Relaxed structures: WTiSiGe

One point defect at a time was put into WTiSiGe: Ge vacancy (next to 2 Ge, 4 Si, 4 Ti and 2 W); Ge-on-W antisite. The perfect cell has 32 atoms. Its lattice was held, and the atoms relaxed.

A neutral Ge vacancy (next to 2 Ge, 4 Si, 4 Ti and 2 W) in WTiSiGe (Pmm2), 32-atom cell, relaxed in r2SCAN:
{"group": "Amm2", "cell": {"a": 8.073, "b": 12.377, "c": 9.674}, "sites": [["Ge", "2b", 0.5, 0, 0.6806], ["Ge", "4d", 0, 0.1256, 0.9376], ["Ge", "4d", 0, 0.1279, 0.4336], ["Ge", "4e", 0.5, 0.2464, 0.174], ["Si", "2a", 0, 0, 0.1983], ["Si", "2a", 0, 0, 0.7016], ["Si", "4d", 0, 0.2495, 0.6991], ["Si", "4e", 0.5, 0.1203, 0.9471], ["Si", "4e", 0.5, 0.1204, 0.4231], ["Ti", "8f", 0.2474, 0.1252, 0.6117], ["Ti", "8f", 0.2488, 0.1233, 0.1163], ["W", "4c", 0.2515, 0, 0.3658], ["W", "4c", 0.2545, 0, 0.8655], ["W", "8f", 0.2566, 0.2493, 0.8612]]}

A neutral Ge vacancy (next to 2 Ge, 4 Si, 4 Ti and 2 W) in WTiSiGe (Pmm2), 32-atom cell, relaxed in PBEsol:
{"group": "Amm2", "cell": {"a": 8.061, "b": 12.225, "c": 9.664}, "sites": [["Ge", "2b", 0.5, 0, 0.682], ["Ge", "4d", 0, 0.1255, 0.9409], ["Ge", "4d", 0, 0.1272, 0.4355], ["Ge", "4e", 0.5, 0.2476, 0.1767], ["Si", "2a", 0, 0, 0.1956], ["Si", "2a", 0, 0, 0.6986], ["Si", "4d", 0, 0.2499, 0.6965], ["Si", "4e", 0.5, 0.1205, 0.9468], ["Si", "4e", 0.5, 0.1211, 0.4237], ["Ti", "8f", 0.2479, 0.1252, 0.6112], ["Ti", "8f", 0.251, 0.1231, 0.1165], ["W", "4c", 0.2512, 0, 0.3644], ["W", "4c", 0.2531, 0, 0.8643], ["W", "8f", 0.255, 0.249, 0.8612]]}

A neutral Ge-on-W antisite in WTiSiGe (Pmm2), 32-atom cell, relaxed in r2SCAN:
32
Lattice="-4.8371 -6.1885 -0.0001 -4.8371 6.1885 -0.0001 0.0001 0 -8.0732" pbc="T T T"
W -2.276 -1.586 -8.049
W -7.113 -1.508 -8.049
W -7.158 1.547 -8.017
W -2.317 1.547 -8.026
Si -3.031 -0.118 -6.153
Si -3.031 3.213 -6.153
Ge -5.258 -4.641 -6.139
Si -2.983 -3.049 -6.031
Ge -5.421 -1.577 -6.029
Si -7.82 -0.046 -6.031
Ge -5.392 1.547 -6.04
Ge -5.421 4.672 -6.029
Ge -2.367 1.547 -4.16
W -7.139 -1.635 -4.062
W -2.302 -1.459 -4.062
W -7.147 1.547 -4.075
Ti -4.773 -3.162 -3.991
Ti -4.656 0 -4.001
Ti -9.61 0.068 -3.991
Ti -4.656 3.094 -4.001
Ge -2.988 -3.092 -2.038
Si -5.555 -1.567 -2.04
Ge -7.825 -0.002 -2.038
Si -5.569 1.547 -2.026
Si -5.555 4.661 -2.04
Si -5.501 -4.641 -1.926
Ge -3.017 -0.07 -1.93
Ge -3.017 3.164 -1.93
Ti -4.699 -3.062 -0.035
Ti -9.536 -0.033 -0.035
Ti -4.753 0.01 -0.023
Ti -4.753 3.085 -0.023

A neutral Ge-on-W antisite in WTiSiGe (Pmm2), 32-atom cell, relaxed in PBEsol:
32
Lattice="-4.8319 -6.1125 -0.0001 -4.8319 6.1125 -0.0001 0.0001 0 -8.0607" pbc="T T T"
W -2.271 -1.564 -8.04
W -7.102 -1.492 -8.04
W -7.142 1.528 -8.017
W -2.306 1.528 -8.023
Ge -5.3 -4.584 -6.125
Si -3.035 -0.103 -6.14
Si -3.035 3.159 -6.14
Si -2.99 -3.027 -6.023
Ge -5.416 -1.556 -6.023
Si -7.822 -0.03 -6.023
Ge -5.389 1.528 -6.032
Ge -5.416 4.613 -6.023
W -7.125 -1.607 -4.053
W -2.293 -1.449 -4.053
W -7.128 1.528 -4.062
Ge -2.35 1.528 -4.119
Ti -4.765 -3.119 -3.992
Ti -4.644 0.005 -4.001
Ti -9.597 0.063 -3.993
Ti -4.644 3.051 -4.001
Ge -3.003 -3.054 -2.036
Si -5.532 -1.548 -2.034
Ge -7.835 -0.002 -2.036
Si -5.535 1.528 -2.022
Si -5.532 4.604 -2.034
Si -5.479 -4.584 -1.927
Ge -3.037 -0.064 -1.932
Ge -3.037 3.12 -1.932
Ti -4.69 -3.027 -0.03
Ti -9.522 -0.029 -0.03
Ti -4.745 0.007 -0.019
Ti -4.745 3.05 -0.019
